Crystal record: Cs5RbFe2O5 (Cm)

The starting structure is that of Cs6Fe2O5 (Cm), with the Cs on one of its sites replaced by Rb.

Method
VASP relaxed the atoms and the lattice in PBE+U, with PBE PAW potentials (O, Fe_pv, Rb_sv, Cs_sv), a 520 eV cutoff, Gaussian smearing of 0.05 eV, U = 5.3 eV on Fe d and 4×4×3 k-points along the computed cell's own vectors. r2SCAN was run once at that geometry, with no U, from the same starting spins. The spins are collinear and spin–orbit coupling is left out, so no moment has an orbital part. An atom's moment is the part within a sphere round it, so the atoms' moments needn't add up to the cell's. In a test, such moments on V to Ni lay typically 0.2 to 0.4 μB from measured ordered moments. In a test, a search of spin orders like the one below ended with antiparallel spins for three in four known antiferromagnets, and with parallel ones for seven in eight ferromagnets.

Computing times, on virtual CPUs of a shared Intel Xeon server
Method | k-points | Work | Runs | Total CPU time
PBE+U (VASP) | 4×4×3 | 1 cell of 13 atoms, relaxed | 9 | 4.9 h
r2SCAN (VASP) | 4×4×3 | 1 cell of 13 atoms, fixed geometry | 1 | 42 min
A total includes any relaxation, mostly from another method's geometry, and further runs for band edges, spin states, other properties or references, whose cells and meshes can differ.

The PBE+U formation energy is against the pure elements, each relaxed by the same method but with no U on Fe. It includes the fitted corrections of Wang et al. (2021) that the Materials Project uses: −0.687 eV for each O and −2.256 eV for each Fe. In a test on known compounds, such values lay typically 0.05 eV per atom from measured enthalpies, and over 0.18 in one case of ten. It doesn't show whether the crystal is stable against other compounds.

Structure
The crystal is monoclinic, Cm (No. 8), with a = 7.620 Å, b = 12.456 Å, c = 7.479 Å, β = 97.8°. These and the sites are of the conventional cell, and the computed one has 13 atoms.

Element | Site | Position | Spin moment in PBE+U (μB) | Spin moment in r2SCAN (μB)
O | 2a | 0.3965, 0, 0.2606 | 0.00 | 0.00
O | 4b | 0.1496, 0.3687, 0.5890 | −0.08 | −0.16
O | 4b | 0.0499, 0.1306, 0.0372 | 0.08 | 0.16
Fe | 2a | 0.1635, 0, 0.1204 | 3.66 | 3.50
Fe | 2a | 0.5566, 0, 0.4855 | −3.66 | −3.49
Rb | 2a | 0.9678, 0, 0.6699 | 0.00 | 0.00
Cs | 2a | 0.6997, 0, 0.0156 | 0.00 | 0.00
Cs | 4b | 0.3636, 0.2441, 0.3133 | 0.00 | 0.00
Cs | 4b | 0.3467, 0.2100, 0.8118 | 0.00 | 0.00

Results
Net spin moment of the 13-atom cell: PBE+U gives 0.00 μB, r2SCAN gives 0.00 μB
Formation energy: PBE+U gives −1.428 eV/atom
Volume: PBE+U gives 27.05 Å³ per atom

In PBE+U the state given has antiparallel spins that cancel, and a gap at the computed k-points. Its spins started with sizes of 5 μB on Fe. The crystal was first relaxed from a start with parallel spins, and two other patterns of signs were then tried at that geometry. The lower lay 31 meV per atom of Fe below the first state, so it was relaxed in its turn and is the one given. The first had parallel spins, with a net moment of 8.00 μB for this cell. An order that wasn't tried may lie lower. The relaxation kept the symmetry of the atoms and their starting spins. Any distortions of under 0.02 Å were then averaged out.